Relaxed structures: CaN2

The amount of C in CaN2 was varied, by putting it in place of one N atom in cells of 24, 15 and 6 atoms. In each cell the atoms and the lattice relaxed.

C substituting for N in CaN2 (I4/mmm), 6.25% C, relaxed in r2SCAN (VASP):
{"group": "I4mm", "cell": {"a": 7.191, "c": 11.983}, "sites": [["C", "2a", 0, 0, 0.3039], ["Ca", "2a", 0, 0, 0.5075], ["Ca", "2a", 0, 0, 0.9977], ["Ca", "4b", 0, 0.5, 0.498], ["Ca", "8c", 0.2416, 0.2416, 0.7497], ["N", "2a", 0, 0, 0.2033], ["N", "2a", 0, 0, 0.7006], ["N", "2a", 0, 0, 0.8065], ["N", "4b", 0, 0.5, 0.1953], ["N", "4b", 0, 0.5, 0.3001], ["N", "8c", 0.249, 0.249, 0.9469], ["N", "8c", 0.25, 0.25, 0.5518]]}

C substituting for N in CaN2 (I4/mmm), 6.25% C, relaxed in PBE (VASP):
{"group": "I4mm", "cell": {"a": 7.273, "c": 11.994}, "sites": [["C", "2a", 0, 0, 0.3038], ["Ca", "2a", 0, 0, 0.5074], ["Ca", "2a", 0, 0, 0.9975], ["Ca", "4b", 0, 0.5, 0.4979], ["Ca", "8c", 0.2415, 0.2415, 0.7499], ["N", "2a", 0, 0, 0.2026], ["N", "2a", 0, 0, 0.7005], ["N", "2a", 0, 0, 0.8066], ["N", "4b", 0, 0.5, 0.1952], ["N", "4b", 0, 0.5, 0.3002], ["N", "8c", 0.2483, 0.2483, 0.9469], ["N", "8c", 0.2495, 0.2495, 0.5519]]}

C substituting for N in CaN2 (I4/mmm), 10% C, relaxed in r2SCAN (VASP):
{"group": "I4", "cell": {"a": 8.059, "c": 5.999}, "sites": [["C", "2a", 0, 0, 0.6121], ["Ca", "2a", 0, 0, 0.0102], ["Ca", "8c", 0.1035, 0.6901, 0.4975], ["N", "2a", 0, 0, 0.4113], ["N", "8c", 0.0995, 0.7029, 0.1023], ["N", "8c", 0.1002, 0.701, 0.8918]]}

C substituting for N in CaN2 (I4/mmm), 10% C, relaxed in PBE (VASP):
{"group": "I4", "cell": {"a": 8.148, "c": 6.006}, "sites": [["C", "2a", 0, 0, 0.6122], ["Ca", "2a", 0, 0, 0.0098], ["Ca", "8c", 0.1036, 0.6904, 0.4979], ["N", "2a", 0, 0, 0.4101], ["N", "8c", 0.0987, 0.7031, 0.1024], ["N", "8c", 0.0996, 0.7006, 0.8917]]}

C substituting for N in CaN2 (I4/mmm), 25% C, relaxed in r2SCAN (VASP):
6
Lattice="-3.6527 0 0 0 -3.6527 0 0 0 6.0207" pbc="T T T"
Ca 0 0 0.023
N -1.826 -1.826 0.598
N 0 0 2.439
Ca -1.826 -1.826 2.992
C 0 0 3.655
N -1.826 -1.826 5.345

C substituting for N in CaN2 (I4/mmm), 25% C, relaxed in PBE (VASP):
6
Lattice="-3.6899 0 0 0 -3.6899 0 0 0 6.0297" pbc="T T T"
Ca 0 0 0.017
N -1.845 -1.845 0.603
N 0 0 2.431
Ca -1.845 -1.845 3.009
C 0 0 3.656
N -1.845 -1.845 5.359

C substituting for N in CaN2 (I4/mmm), 25% C, relaxed in PBEsol (Quantum ESPRESSO):
6
Lattice="-3.6102 0 0 0 -3.6102 0 0 0 5.9632" pbc="T T T"
Ca 0 0 0.025
N -1.805 -1.805 0.593
N 0 0 2.405
Ca -1.805 -1.805 2.964
C 0 0 3.632
N -1.805 -1.805 5.288
